Monoclinic MgMn3SeSTe2 from first principles

This crystal was modelled from MgCd3S2Te2 (Cm; itself made from CdTe by substitution) by replacing 50% of the S by Se in an ordered pattern, then replacing Cd by Mn.

We optimised the atoms and lattice with plane-wave HSE06 in VASP, keeping the symmetry. We then ran G0W0@r2SCAN (VASP) on the result.

Computing times, on virtual CPUs of a shared AMD EPYC server
Method | k-points | One run
HSE06 (VASP) | 3×3×2 | not given
r2SCAN (VASP) | 7×7×4 | not given
G0W0@r2SCAN (VASP) | 3×3×2 | not given
evGW@r2SCAN (VASP) | 3×3×1 | not given
PBEsol+DMFT (w2dynamics) | 8×8×6 | 16 min on 16 CPUs
One run is the wall time to compute the 8-atom cell from scratch, at fixed geometry with those k-points, plus any analysis of its bands, orbitals and charges, which differs between methods. Semilocal runs correct the energies, forces and stresses of HSE06 (VASP) for a coarse k-mesh, and a single run's time leaves them out. DMFT's k-points and times are for primitive cells, which can have fewer atoms, and one run covers its bands and all the iterations of its loop.

The G0W0@r2SCAN gap is rough, as its basis and k-mesh aren't fully converged. Spin-orbit coupling is left out of the properties listed below, though the crystal holds Te. The formation energy's elemental references include antiferromagnetic fcc Mn and the S8 molecule. The HSE06 k-mesh is coarse, which can put its gap about 0.1 eV off. The spins were started parallel, and another order may lie lower.

Property | HSE06 | G0W0@r2SCAN
Band gap (eV) | 1.81 | 1.96
Formation energy (eV/atom) | −0.976 | n/a
Spin moment per atom (μB) | 1.88 | n/a
Volume per atom (Å³) | 28.40 | n/a

In HSE06 the valence edge is mainly Te p and Mn d. evGW@r2SCAN tends to overestimate gaps. The self-consistent evGW@r2SCAN in the program VASP gives a band gap of 2.33 eV. PBEsol in the program VASP disagrees on the band gap, giving 0.00 eV. Local-orbital BLYP in the program SIESTA disagrees on the band gap, giving 0.16 eV. Dynamical mean-field theory (PBEsol+DMFT in w2dynamics; U = 6 eV and J = 0.76 eV on Mn d; a static U of 3 eV on S p and 3 eV on Se p and 2 eV on Te p) describes the paramagnet at 600 K. Such results depend on U and J, and a gap is typically 0.6 eV off. The paramagnet is an insulator, whose gap is set by a wide band with few states. It has a gap of about 2.1 eV and unscreened d moments of up to 4.8 μB.

At 0 K, the machine-learned potential MACE-MPA-0 finds no imaginary vibration in a supercell of 64 atoms.

data_MgMn3SeSTe2
_symmetry_space_group_name_H-M 'Cm'
_symmetry_Int_Tables_number 8
_cell_length_a 14.306
_cell_length_b 4.319
_cell_length_c 7.482
_cell_angle_alpha 90
_cell_angle_beta 100.53
_cell_angle_gamma 90
loop_
_atom_site_label
_atom_site_fract_x
_atom_site_fract_y
_atom_site_fract_z
Mg1 0.4992 0 0.5267
Se1 0.3159 0 0.4476
S1 0.0577 0 0.6796
Mn1 0.0069 0 0.9758
Mn2 0.2327 0 0.7268
Mn3 0.7618 0 0.2687
Te1 0.5657 0 0.1962
Te2 0.8101 0 0.9285